Relaxed structures: In2TeSe

One point defect at a time was put into In2TeSe: Te vacancy; Se-on-Te antisite. The perfect cell has 28 atoms. Its lattice was held, and the atoms relaxed.

In2TeSe (R3m), relaxed in r2SCAN+D3(BJ) (VASP):
{"group": "R3m", "cell": {"a": 4.174, "c": 25.959}, "sites": [["In", "3a", 0, 0, 0.8878], ["In", "3a", 0, 0, 0.995], ["Se", "3a", 0, 0, 0.1754], ["Te", "3a", 0, 0, 0.3842]]}

A neutral Te vacancy in In2TeSe (R3m), 28-atom cell, relaxed in r2SCAN+D3(BJ) (VASP):
{"group": "R3", "cell": {"a": 11.043, "c": 25.959}, "sites": [["In", "3a", 0, 0, 0.1472], ["In", "3a", 0, 0, 0.2545], ["In", "9b", 0.0342, 0.1884, 0.8149], ["In", "9b", 0.0437, 0.2282, 0.9231], ["In", "9b", 0.1443, 0.7177, 0.2533], ["In", "9b", 0.1492, 0.7281, 0.146], ["Se", "3a", 0, 0, 0.9755], ["Se", "9b", 0.0504, 0.2374, 0.6326], ["Se", "9b", 0.1435, 0.7163, 0.966], ["Te", "9b", 0.0641, 0.2551, 0.4267], ["Te", "9b", 0.1464, 0.7329, 0.7611]]}

A neutral Te vacancy in In2TeSe (R3m), 28-atom cell, relaxed in PBE+D3(BJ) (VASP):
{"group": "R3", "cell": {"a": 11.074, "c": 25.404}, "sites": [["In", "3a", 0, 0, 0.601], ["In", "3a", 0, 0, 0.7111], ["In", "9b", 0.0511, 0.8107, 0.2694], ["In", "9b", 0.0623, 0.8164, 0.3796], ["In", "9b", 0.1484, 0.4383, 0.5994], ["In", "9b", 0.18, 0.4795, 0.7105], ["Se", "3a", 0, 0, 0.8781], ["Se", "9b", 0.0499, 0.8102, 0.5544], ["Se", "9b", 0.1469, 0.4301, 0.8881], ["Te", "9b", 0.067, 0.8137, 0.766], ["Te", "9b", 0.1425, 0.4111, 0.1007]]}

A neutral Se-on-Te antisite in In2TeSe (R3m), 28-atom cell, relaxed in r2SCAN+D3(BJ) (VASP):
{"group": "R3", "cell": {"a": 11.043, "c": 25.959}, "sites": [["In", "3a", 0, 0, 0.1468], ["In", "3a", 0, 0, 0.2541], ["In", "9b", 0.0449, 0.2301, 0.8145], ["In", "9b", 0.0462, 0.2362, 0.9219], ["In", "9b", 0.1433, 0.7149, 0.2546], ["In", "9b", 0.145, 0.7179, 0.1472], ["Se", "3a", 0, 0, 0.7667], ["Se", "3a", 0, 0, 0.9688], ["Se", "9b", 0.048, 0.2374, 0.6339], ["Se", "9b", 0.1434, 0.7149, 0.9667], ["Te", "9b", 0.0518, 0.2417, 0.4251], ["Te", "9b", 0.1431, 0.7182, 0.7586]]}

A neutral Se-on-Te antisite in In2TeSe (R3m), 28-atom cell, relaxed in PBE+D3(BJ) (VASP):
{"group": "R3", "cell": {"a": 11.074, "c": 25.404}, "sites": [["In", "3a", 0, 0, 0.6016], ["In", "3a", 0, 0, 0.7116], ["In", "9b", 0.0482, 0.8099, 0.2678], ["In", "9b", 0.0515, 0.8119, 0.3778], ["In", "9b", 0.1432, 0.4307, 0.6006], ["In", "9b", 0.1481, 0.4369, 0.7108], ["Se", "3a", 0, 0, 0.0942], ["Se", "3a", 0, 0, 0.8851], ["Se", "9b", 0.0486, 0.8103, 0.5539], ["Se", "9b", 0.1439, 0.4293, 0.8866], ["Te", "9b", 0.0515, 0.8097, 0.7684], ["Te", "9b", 0.1437, 0.4252, 0.102]]}
